Relaxed structures: Cr2NiB2

One point defect at a time was put into Cr2NiB2: B-on-Ni antisite; Cr-on-Ni antisite. The perfect cell has 40 atoms. Its lattice was held, and the atoms relaxed.

A neutral B-on-Ni antisite in Cr2NiB2 (P4/mbm), 40-atom cell, relaxed in r2SCAN:
{"group": "I4/m", "cell": {"a": 7.598, "c": 11.907}, "sites": [["B", "2b", 0, 0, 0.5], ["B", "8h", 0.1319, 0.2471, 0.5], ["B", "8h", 0.1351, 0.2515, 0], ["B", "16i", 0.1341, 0.2505, 0.2493], ["Cr", "16i", 0.0719, 0.7568, 0.3775], ["Cr", "16i", 0.0762, 0.7491, 0.1244], ["Ni", "2a", 0, 0, 0], ["Ni", "4c", 0, 0.5, 0], ["Ni", "4d", 0, 0.5, 0.25], ["Ni", "4e", 0, 0, 0.2467]]}

A neutral B-on-Ni antisite in Cr2NiB2 (P4/mbm), 40-atom cell, relaxed in PBEsol:
{"group": "I4/m", "cell": {"a": 7.563, "c": 11.923}, "sites": [["B", "2b", 0, 0, 0.5], ["B", "8h", 0.1318, 0.2472, 0.5], ["B", "8h", 0.1347, 0.2512, 0], ["B", "16i", 0.1338, 0.2505, 0.2493], ["Cr", "16i", 0.0725, 0.7567, 0.3777], ["Cr", "16i", 0.0769, 0.7491, 0.1243], ["Ni", "2a", 0, 0, 0], ["Ni", "4c", 0, 0.5, 0], ["Ni", "4d", 0, 0.5, 0.25], ["Ni", "4e", 0, 0, 0.2471]]}

A neutral B-on-Ni antisite in Cr2NiB2 (P4/mbm), 40-atom cell, relaxed in r2SCAN+rVV10:
{"group": "I4/m", "cell": {"a": 7.585, "c": 11.885}, "sites": [["B", "2b", 0, 0, 0.5], ["B", "8h", 0.1318, 0.2471, 0.5], ["B", "8h", 0.135, 0.2514, 0], ["B", "16i", 0.1339, 0.2505, 0.2493], ["Cr", "16i", 0.0719, 0.7567, 0.3775], ["Cr", "16i", 0.0761, 0.7491, 0.1244], ["Ni", "2a", 0, 0, 0], ["Ni", "4c", 0, 0.5, 0], ["Ni", "4d", 0, 0.5, 0.25], ["Ni", "4e", 0, 0, 0.2467]]}

A neutral Cr-on-Ni antisite in Cr2NiB2 (P4/mbm), 40-atom cell, relaxed in r2SCAN:
{"group": "I4/m", "cell": {"a": 7.598, "c": 11.907}, "sites": [["B", "8h", 0.1314, 0.2482, 0], ["B", "8h", 0.1363, 0.255, 0.5], ["B", "16i", 0.1337, 0.2495, 0.2511], ["Cr", "2b", 0, 0, 0.5], ["Cr", "16i", 0.0746, 0.749, 0.3775], ["Cr", "16i", 0.0751, 0.7515, 0.1261], ["Ni", "2a", 0, 0, 0], ["Ni", "4c", 0, 0.5, 0], ["Ni", "4d", 0, 0.5, 0.25], ["Ni", "4e", 0, 0, 0.2534]]}

A neutral Cr-on-Ni antisite in Cr2NiB2 (P4/mbm), 40-atom cell, relaxed in PBEsol:
{"group": "I4/m", "cell": {"a": 7.563, "c": 11.923}, "sites": [["B", "8h", 0.1311, 0.2482, 0], ["B", "8h", 0.136, 0.2547, 0.5], ["B", "16i", 0.1334, 0.2497, 0.251], ["Cr", "2b", 0, 0, 0.5], ["Cr", "16i", 0.0752, 0.749, 0.3775], ["Cr", "16i", 0.0758, 0.7516, 0.1261], ["Ni", "2a", 0, 0, 0], ["Ni", "4c", 0, 0.5, 0], ["Ni", "4d", 0, 0.5, 0.25], ["Ni", "4e", 0, 0, 0.2535]]}

A neutral Cr-on-Ni antisite in Cr2NiB2 (P4/mbm), 40-atom cell, relaxed in r2SCAN+rVV10:
{"group": "I4/m", "cell": {"a": 7.585, "c": 11.885}, "sites": [["B", "8h", 0.1313, 0.2482, 0], ["B", "8h", 0.1362, 0.2551, 0.5], ["B", "16i", 0.1336, 0.2495, 0.2511], ["Cr", "2b", 0, 0, 0.5], ["Cr", "16i", 0.0745, 0.749, 0.3774], ["Cr", "16i", 0.075, 0.7515, 0.1261], ["Ni", "2a", 0, 0, 0], ["Ni", "4c", 0, 0.5, 0], ["Ni", "4d", 0, 0.5, 0.25], ["Ni", "4e", 0, 0, 0.2535]]}
